Computed properties of Ca2PdPtIn12 (I4/mmm)

Ca2PdPtIn12 was built from CaPdAl6 (P4/mmm) by replacing Al by In, then replacing 50% of the Pd by Pt in an ordered pattern.

r2SCAN: meta-GGA DFT (VASP), gave the structure
PBEsol: plane-wave DFT (VASP), relaxed for itself
PET-OMat-S: machine-learned potential, relaxed for itself
optPBE-vdW: plane-wave DFT (VASP), relaxed for itself

Computing times, on virtual CPUs of a shared Intel Xeon server
Method | k-points | One run
r2SCAN (VASP) | 5×5×5 | 4.2 min on 8 CPUs
PBEsol (VASP) | 5×5×5 | 2.7 min on 6 CPUs
optPBE-vdW (VASP) | 5×5×5 | 2.9 min on 8 CPUs
PET-OMat-S | n/a | under 1 s on 1 CPU
One run is the wall time to compute the 16-atom cell from scratch, at fixed geometry with those k-points, plus any analysis of its bands, orbitals and charges, which differs between methods.

optPBE-vdW is a nonlocal van der Waals functional whose exchange was fitted to molecular dimers. The density of states is a broadened average over interpolated bands, and can be 20% or more from the value at the Fermi level itself.

The crystal is tetragonal (I4/mmm). Its primitive cell in extended XYZ format, in Å:
16
Lattice="-4.622 4.622 0 -4.622 -4.622 0 4.622 0 9.509" pbc="T T T"
In -2.311 -2.311 1.374
In -2.311 2.311 1.374
In -2.311 -2.311 8.135
In -2.311 2.311 8.135
In -4.622 -2.308 3.196
In -4.622 2.308 3.196
In 0 2.314 6.313
In 0 -2.314 6.313
In -6.93 0 3.196
In -2.314 0 3.196
In 2.314 0 6.313
In -2.314 0 6.313
Ca 0 0 0.036
Ca 0 0 9.473
Pt 0 0 4.754
Pd -4.622 0 4.754

At 0 K, PET-OMat-S finds a vibration that is very soft or unstable.

Formation energy (eV/atom): r2SCAN gives −0.392, PBEsol gives −0.305, PET-OMat-S gives −0.295
Volume per atom (Å³): r2SCAN gives 25.39, PBEsol gives 24.84, PET-OMat-S gives 26.31, optPBE-vdW gives 26.77
Bulk modulus (GPa): PET-OMat-S gives 44
Density of states within 0.4 eV of E_F (states/eV per atom): r2SCAN gives 0.31, PBEsol gives 0.33, optPBE-vdW gives 0.39

It has no band gap in r2SCAN.